Relaxed structures: Ti4CoBi2

Films of Ti4CoBi2 with (101) faces were cut to different thicknesses. Each has the bulk's composition, and bare surfaces. The in-plane lattice was held at the bulk's, and all atoms relaxed.

Ti4CoBi2 (I4/mcm), relaxed in PBEsol:
{"group": "I4/mcm", "cell": {"a": 10.435, "c": 4.807}, "sites": [["Bi", "8h", 0.1393, 0.3607, 0.5], ["Co", "4a", 0, 0, 0.25], ["Ti", "16k", 0.0807, 0.1938, 0]]}

The (101) surface of Ti4CoBi2 (I4/mcm), 4.4 Å film, relaxed in PBEsol:
14
Lattice="7.7606 0 0 -0.7443 7.7248 0 0 0 16.6612" pbc="T T F"
Bi 5.474 4.715 6.395
Bi 2.427 7.172 6.641
Ti 4.923 1.854 6.946
Ti 1.529 1.751 7.522
Co 7.133 0.903 7.562
Ti -0.182 6.619 7.668
Ti 4.859 7.01 8.185
Ti 6.941 3.418 8.477
Ti 4.221 3.809 8.994
Ti 3.254 0.953 9.14
Co 5.411 1.801 9.099
Ti 7.621 0.85 9.715
Bi 1.612 3.257 10.02
Bi 6.325 5.714 10.267

The (101) surface of Ti4CoBi2 (I4/mcm), 6.5 Å film, relaxed in PBEsol:
21
Lattice="7.7606 0 0 -0.7443 7.7248 0 0 0 18.8442" pbc="T T F"
Ti 1.018 1.5 6.625
Bi 5.078 4.675 6.561
Ti 4.698 1.82 7.308
Co 6.889 0.785 7.447
Ti 7.115 6.4 7.478
Bi 2.099 7.232 7.482
Ti 7.092 3.221 8.027
Bi 2.128 3.319 8.542
Ti 4.689 6.976 8.777
Ti 0.422 0.846 9.405
Co 5.726 1.498 9.422
Ti 4.841 3.881 9.439
Ti 3.517 0.991 10.067
Bi 7.139 5.817 10.302
Ti 7.309 3.023 10.818
Co 4.904 2.588 11.397
Ti 2.711 3.352 11.366
Bi 3.276 6.163 11.362
Ti 6.144 0.506 11.536
Ti 5.435 4.537 12.219
Bi 1.189 1.159 12.283

The (101) surface of Ti4CoBi2 (I4/mcm), 8.7 Å film, relaxed in PBEsol:
28
Lattice="7.7606 0 0 -0.7443 7.7248 0 0 0 21.0271" pbc="T T F"
Ti 1.084 1.629 6.691
Bi 4.916 4.667 6.666
Ti 7.049 6.503 7.25
Ti 4.677 1.85 7.346
Co 6.89 0.91 7.425
Bi 2.084 7.271 7.413
Ti 7.038 3.305 8.097
Ti 4.743 6.994 8.618
Bi 2.045 3.316 8.785
Ti 0.503 0.741 9.35
Co 5.95 1.663 9.485
Ti 4.788 3.886 9.593
Ti 3.613 1.066 9.979
Bi 7.123 5.691 10.023
Ti 7.442 2.99 11.048
Bi 3.188 6.09 11.004
Ti 6.268 0.17 11.434
Co 5.106 2.393 11.543
Ti 2.792 3.315 11.677
Bi 1.25 0.741 12.242
Ti 5.568 4.787 12.409
Ti 4.018 0.751 12.93
Co 4.165 3.146 13.602
Bi 0.466 4.51 13.614
Ti 6.378 2.206 13.681
Ti 3.262 5.278 13.777
Ti 2.211 2.427 14.336
Bi 5.396 7.114 14.362

The (101) surface of Ti4CoBi2 (I4/mcm), 10.9 Å film, relaxed in PBEsol:
35
Lattice="7.7606 0 0 -0.7443 7.7248 0 0 0 23.21" pbc="T T F"
Ti 1.071 1.646 6.667
Bi 4.87 4.667 6.678
Ti 6.987 6.545 7.186
Co 6.838 0.947 7.396
Ti 4.634 1.861 7.366
Bi 2.05 7.279 7.441
Ti 7.035 3.309 8.058
Ti 4.704 6.99 8.626
Bi 2.04 3.289 8.818
Ti 0.479 0.723 9.294
Co 5.932 1.629 9.495
Ti 4.769 3.85 9.62
Bi 7.085 5.682 9.933
Ti 3.619 1.048 10.078
Ti 7.453 2.976 10.921
Bi 3.199 6.079 11.048
Ti 6.3 0.14 11.434
Co 5.116 2.322 11.605
Ti 2.83 3.292 11.776
Bi 1.279 0.775 12.162
Ti 5.543 4.711 12.289
Ti 3.991 0.71 13.132
Bi 0.511 4.604 13.277
Ti 6.67 2.123 13.59
Co 4.347 3.068 13.715
Ti 3.225 5.278 13.916
Bi 5.629 7.078 14.392
Ti 2.041 2.36 14.584
Ti 5.914 4.328 15.152
Ti 4.702 1.799 15.844
Co 3.582 3.904 15.814
Bi 1.839 7.47 15.769
Ti 1.379 4.59 16.024
Bi 7.473 2.302 16.532
Ti 4.086 5.956 16.543
